Computed properties of Cd3Zn3S2Te3Se (Pm)

This crystal was built from Cd3Zn3S2Se4 (Pm; itself made from ZnSe by substitution) by replacing 75% of the Se by Te in an ordered pattern.

VASP relaxed the cell in r2SCAN, with PBE PAW potentials (S, Zn, Se, Cd, Te), a 450 eV cutoff, Gaussian smearing of 0.02 eV. That geometry also served for the hybrid HSE06 (VASP). A copy was also relaxed with PBEsol (VASP).

Computing times, on virtual CPUs of a shared Intel Xeon server
Method | k-points | One run
r2SCAN (VASP) | 4×6×3 | not given
r2SCAN (GPAW) | 4×6×3 | 15 min on 8 CPUs
PBEsol (VASP) | 4×6×3 | not given
GLLB-SC (GPAW) | 4×6×3 | 2.9 min on 2 CPUs
HSE06 (VASP) | 2×4×2 | not given
One run is the wall time to compute the 12-atom cell from scratch, at fixed geometry with those k-points, plus any analysis of its bands, orbitals and charges, which differs between methods.

Spin-orbit coupling is left out of the properties listed below, though the crystal holds Te. The formation energy's elemental references include the S8 molecule.

Monoclinic, Pm (No. 6), with a = 7.375 Å, b = 4.266 Å, c = 10.442 Å, β = 90.2°
S 1a (0.974, 0, 0.7696), 1b (0.833, 1/2, 0.0652)
Zn 1a (0.971, 0, 0.9943), 1a (0.689, 0, 0.6624), 1b (0.525, 1/2, 0.9971)
Te 1a (0.331, 0, 0.0674), 1b (0.158, 1/2, 0.4303), 1b (0.518, 1/2, 0.7459)
Se 1a (0.684, 0, 0.4243)
Cd 1a (0.353, 0, 0.3360), 1b (0.823, 1/2, 0.3100), 1b (0.141, 1/2, 0.6975)

Property | r2SCAN | HSE06 | PBEsol
Band gap (eV) | 0.95 | 1.41 | 0.45
Formation energy (eV/atom) | −0.657 | n/a | −0.486
Volume per atom (Å³) | 27.37 | n/a | 26.72
Harmonic-mean electron mass (m_e) | 0.120 | n/a | 0.078
Harmonic-mean hole mass (m_e) | 0.27 | n/a | 0.18

In r2SCAN the gap is direct; the valence edge is mainly Te p.

At 0 K, the machine-learned potential PET-OMAD-S finds no imaginary vibration at the zone centre.